Relaxed structures: PtAgCu2Al6

In PtAgCu2Al6, a fraction x of the Ag atoms was replaced by Ir. Every composition used one cell of 20 atoms with 2 of these sites, and the atoms and the lattice relaxed.

PtAgCu2Al6 (Cm), relaxed in PBEsol:
{"group": "Cm", "cell": {"a": 7.279, "b": 4.222, "c": 10.18, "beta": 90.1}, "sites": [["Ag", "2a", 0.0003, 0, 0.0869], ["Al", "2a", 0.0001, 0, 0.8165], ["Al", "2a", 0.0011, 0, 0.3348], ["Al", "2a", 0.1655, 0.5, 0.6736], ["Al", "2a", 0.1664, 0.5, 0.188], ["Al", "2a", 0.3333, 0, 0.506], ["Al", "2a", "1/3", 0, 0.9698], ["Cu", "2a", 0.1674, 0.5, 0.4283], ["Cu", "2a", 0.4992, 0.5, 0.5772], ["Pt", "2a", 0.1668, 0.5, 0.9189]]}

PtAgCu2Al6 (Cm), relaxed in HSE06:
{"group": "Cm", "cell": {"a": 7.337, "b": 4.248, "c": 10.196, "beta": 90.06}, "sites": [["Ag", "2a", 0.0002, 0, 0.0858], ["Al", "2a", 0.0008, 0, 0.3339], ["Al", "2a", 0.1661, 0.5, 0.6763], ["Al", "2a", 0.1665, 0.5, 0.1884], ["Al", "2a", 0.3331, 0, 0.9634], ["Al", "2a", 0.3333, 0, 0.507], ["Al", "2a", 0.5, 0.5, 0.8176], ["Cu", "2a", 0.1671, 0.5, 0.4297], ["Cu", "2a", 0.4996, 0.5, 0.5771], ["Pt", "2a", 0.1666, 0.5, 0.9209]]}

Pt2AgIrCu4Al12 (Cm), relaxed in HSE06:
{"group": "Cm", "cell": {"a": 21.594, "b": 4.195, "c": 7.281, "beta": 109.47}, "sites": [["Ag", "2a", 0.0428, 0.5, 0.5385], ["Al", "2a", 0.0893, 0.5, 0.2347], ["Al", "2a", 0.0921, 0, 0.7789], ["Al", "2a", 0.1623, 0, 0.1716], ["Al", "2a", 0.1657, 0.5, 0.6626], ["Al", "2a", 0.2494, 0.5, 0.0841], ["Al", "2a", 0.2519, 0, 0.5857], ["Al", "2a", 0.3369, 0, 0.0048], ["Al", "2a", 0.3379, 0.5, 0.5042], ["Al", "2a", 0.4093, 0, 0.4115], ["Al", "2a", 0.4111, 0.5, 0.9061], ["Al", "2a", 0.4913, 0.5, 0.3156], ["Al", "2a", 0.4993, 0, 0.8396], ["Cu", "2a", 0.214, 0, 0.8814], ["Cu", "2a", 0.214, 0.5, 0.3827], ["Cu", "2a", 0.2863, 0, 0.2868], ["Cu", "2a", 0.2883, 0.5, 0.7885], ["Ir", "2a", 0.0407, 0, 0.0419], ["Pt", "2a", 0.457, 0, 0.1251], ["Pt", "2a", 0.4605, 0.5, 0.6223]]}

PtIrCu2Al6 (Cm), relaxed in PBEsol:
{"group": "Cm", "cell": {"a": 7.173, "b": 4.142, "c": 10.188, "beta": 90.02}, "sites": [["Al", "2a", 0, 0, 0.1785], ["Al", "2a", 0.1666, 0.5, 0.5022], ["Al", "2a", 0.1667, 0.5, 0.9858], ["Al", "2a", 0.3333, 0, 0.8222], ["Al", "2a", 0.3334, 0, 0.3281], ["Al", "2a", 0.4999, 0.5, 0.6769], ["Cu", "2a", 0.0001, 0, 0.4286], ["Cu", "2a", 0.3333, 0, 0.5721], ["Ir", "2a", 0, 0, 0.9176], ["Pt", "2a", 0.3333, 0, 0.088]]}

PtIrCu2Al6 (Cm), relaxed in HSE06:
{"group": "Cm", "cell": {"a": 7.196, "b": 4.157, "c": 10.226, "beta": 90.03}, "sites": [["Al", "2a", 0, 0, 0.1763], ["Al", "2a", 0.1667, 0.5, 0.5027], ["Al", "2a", 0.1667, 0.5, 0.9838], ["Al", "2a", 0.3333, 0, 0.8244], ["Al", "2a", 0.3335, 0, 0.3266], ["Al", "2a", 0.4998, 0.5, 0.6791], ["Cu", "2a", 0, 0, 0.4295], ["Cu", "2a", 0.3334, 0, 0.5714], ["Ir", "2a", 0.4999, 0.5, 0.9182], ["Pt", "2a", 0.3335, 0, 0.0879]]}
